Crystal record: Hf6ZrTiN2 (Fm-3m)

Hf6ZrTiN2 was built from Hf3ZrN (Pm-3m) by replacing 50% of the Zr by Ti in an ordered pattern.

Structure relaxed by r2SCAN in our DFT code. Relaxed separately: the hybrid HSE06 (our DFT code), PBEsol (our DFT code) and the machine-learned potential SevenNet-0.

Computing times, on virtual CPUs of a shared AMD EPYC server
Method | k-points | One run
r2SCAN (our DFT code) | 7×7×7 | 54 s on 1 CPU
r2SCAN (VASP) | 7×7×7 | not given
PBEsol (our DFT code) | 7×7×7 | 20 s on 1 CPU
MS-B86bl (VASP) | 7×7×7 | not given
r2SCAN+D3(BJ) (our DFT code) | 7×7×7 | 37 s on 1 CPU
HSE06 (our DFT code) | 7×7×7 | 34 s on 16 CPUs
HISS (our DFT code) | 7×7×7 | 36 s on 16 CPUs
SevenNet-0 | n/a | under 1 s on 1 CPU
PBEsol+DMFT (w2dynamics) | 8×8×8 | not given
One run is the wall time to compute the 10-atom cell from scratch, at fixed geometry with those k-points, plus any analysis of its bands, orbitals and charges, which differs between methods. DMFT's k-points and times are for primitive cells, which can have fewer atoms, and one run covers its bands and all the iterations of its loop.

HSE06 tends to make a metal's bands too wide and its moments too large, so a GGA is often nearer to measurement. The density of states is a broadened average over interpolated bands, and can be 20% or more from the value at the Fermi level itself.

Property | r2SCAN | HSE06 | PBEsol | SevenNet-0
Formation energy (eV/atom) | −0.758 | −0.698 | −0.758 | −0.817
Volume per atom (Å³) | 17.94 | 18.04 | 17.47 | 18.56
Bulk modulus (GPa) | 151 | 150 | 157 | 185
Density of states within 0.4 eV of E_F (states/eV per atom) | 0.86 | 0.73 | 0.88 | n/a
Shear modulus (GPa) | 85 | 87 | 89 | 45
Debye temperature from elasticity (K) | 345 | 349 | 350 | 256

It has no band gap in r2SCAN, and the states at the Fermi level are mainly Hf d and Ti d. It has none in HSE06 or HISS either. Dynamical mean-field theory (PBEsol+DMFT in w2dynamics; U = 4.6 eV and J = 0.57 eV on Ti d; a static U of 6 eV on N p) describes the paramagnet at 600 K. Such results depend on U and J, and some true Mott insulators stay metals. The paramagnet is a Fermi liquid. It has a mass enhancement of 1.1 and no large unscreened d moment.

At 0 K, PBEsol finds no imaginary vibration at the zone centre, though the hybrid HISS in our DFT code finds it unstable, with imaginary vibration at the zone centre (down to 49i cm⁻¹). Its r2SCAN energy of mixing from Hf3ZrN and Hf3TiN in the Pm-3m structure is +9 meV/atom.

data_Hf6ZrTiN2
_symmetry_space_group_name_H-M 'Fm-3m'
_symmetry_Int_Tables_number 225
_cell_length_a 8.953
_cell_length_b 8.953
_cell_length_c 8.953
_cell_angle_alpha 90
_cell_angle_beta 90
_cell_angle_gamma 90
loop_
_atom_site_label
_atom_site_fract_x
_atom_site_fract_y
_atom_site_fract_z
N1 0.25 0.25 0.25
Ti1 0 0 0
Zr1 0 0 0.5
Hf1 0 0.25 0.25